Relaxed structures: YNi3Si2

In YNi3Si2, every Y atom was replaced by Sc or Lu. Each began in the structure of YNi3Si2, and the atoms and the lattice relaxed within its symmetry.

YNi3Si2 (P6/mmm), relaxed in BEEF-vdW (VASP):
{"group": "P6/mmm", "cell": {"a": 5.2, "c": 3.622}, "sites": [["Ni", "3g", 0, 0.5, 0.5], ["Si", "2c", "1/3", "2/3", 0], ["Y", "1a", 0, 0, 0]]}

ScNi3Si2 (P6/mmm), relaxed in PBEsol (GPAW):
{"group": "P6/mmm", "cell": {"a": 4.966, "c": 3.602}, "sites": [["Ni", "3g", 0, 0.5, 0.5], ["Sc", "1a", 0, 0, 0], ["Si", "2c", "1/3", "2/3", 0]]}

ScNi3Si2 (P6/mmm), relaxed in BEEF-vdW (VASP):
{"group": "P6/mmm", "cell": {"a": 5.032, "c": 3.638}, "sites": [["Ni", "3g", 0, 0.5, 0.5], ["Sc", "1a", 0, 0, 0], ["Si", "2c", "1/3", "2/3", 0]]}

LuNi3Si2 (P6/mmm), relaxed in PBEsol (GPAW):
{"group": "P6/mmm", "cell": {"a": 5.055, "c": 3.595}, "sites": [["Lu", "1a", 0, 0, 0], ["Ni", "3g", 0, 0.5, 0.5], ["Si", "2c", "1/3", "2/3", 0]]}

LuNi3Si2 (P6/mmm), relaxed in BEEF-vdW (VASP):
{"group": "P6/mmm", "cell": {"a": 5.131, "c": 3.633}, "sites": [["Lu", "1a", 0, 0, 0], ["Ni", "3g", 0, 0.5, 0.5], ["Si", "2c", "1/3", "2/3", 0]]}

ScNi3Si2 (P6/mmm), held on the lattice of YNi3Si2, spin-polarized, relaxed in r2SCAN (VASP):
{"group": "P6/mmm", "cell": {"a": 5.16, "c": 3.577}, "sites": [["Ni", "3g", 0, 0.5, 0.5], ["Sc", "1a", 0, 0, 0], ["Si", "2c", "1/3", "2/3", 0]]}

ScNi3Si2 (P6/mmm), held on the lattice of YNi3Si2, spin-polarized, relaxed in PBEsol (GPAW):
{"group": "P6/mmm", "cell": {"a": 5.126, "c": 3.588}, "sites": [["Ni", "3g", 0, 0.5, 0.5], ["Sc", "1a", 0, 0, 0], ["Si", "2c", "1/3", "2/3", 0]]}

ScNi3Si2 (P6/mmm), held on the lattice of YNi3Si2, spin-polarized, relaxed in BEEF-vdW (VASP):
{"group": "P6/mmm", "cell": {"a": 5.2, "c": 3.622}, "sites": [["Ni", "3g", 0, 0.5, 0.5], ["Sc", "1a", 0, 0, 0], ["Si", "2c", "1/3", "2/3", 0]]}
